Crystal record: PbSi7C4 (P3m1)

PbSi7C4 was modelled from SnSi7C4 (P3m1; itself made from Si by substitution) by replacing Sn by Pb.

Method
rev-vdW-DF2: plane-wave DFT (VASP), gave the structure

Computing times, on virtual CPUs of a shared server
Method | k-points | One run
rev-vdW-DF2 (VASP) | 11×11×2 | not given
r2SCAN (GPAW) | 11×11×2 | 6.9 min on 2 CPUs
One run is the wall time to compute the 12-atom cell from scratch, at fixed geometry with those k-points, plus any analysis of its bands, orbitals and charges, which differs between methods.

A machine-learned potential finds that this structure, once disturbed, distorts and gains at least 37 meV per atom. The density of states is a broadened average over interpolated bands, and can be 20% or more from the value at the Fermi level itself. The formation energy's elemental references include diamond-cubic C.

Structure
The crystal is trigonal (P3m1). Its primitive cell in extended XYZ format, in Å:
12
Lattice="3.1597 0 0 -1.5799 2.7364 0 0 0 19.81" pbc="T T T"
C 0 0 3.703
C 0 1.824 6.22
C 1.58 0.912 8.717
C 0 0 13.764
Si 1.58 0.912 3.05
Si 0 0 5.572
Si 0 1.824 8.087
Si 0 0 11.909
Si 1.58 0.912 10.597
Si 0 1.824 14.442
Si 1.58 0.912 0.637
Pb 0 1.824 17.304

Properties
Method | Formation energy (eV/atom) | Volume per atom (Å³) | Density of states within 0.4 eV of E_F (states/eV per atom)
rev-vdW-DF2 | 0.144 | 14.27 | 0.18

It has no band gap in rev-vdW-DF2. The tight-binding model GFN1-xTB disagrees on the volume per atom, giving 15.63 Å³.

Stability
In rev-vdW-DF2 it is unstable against its elements.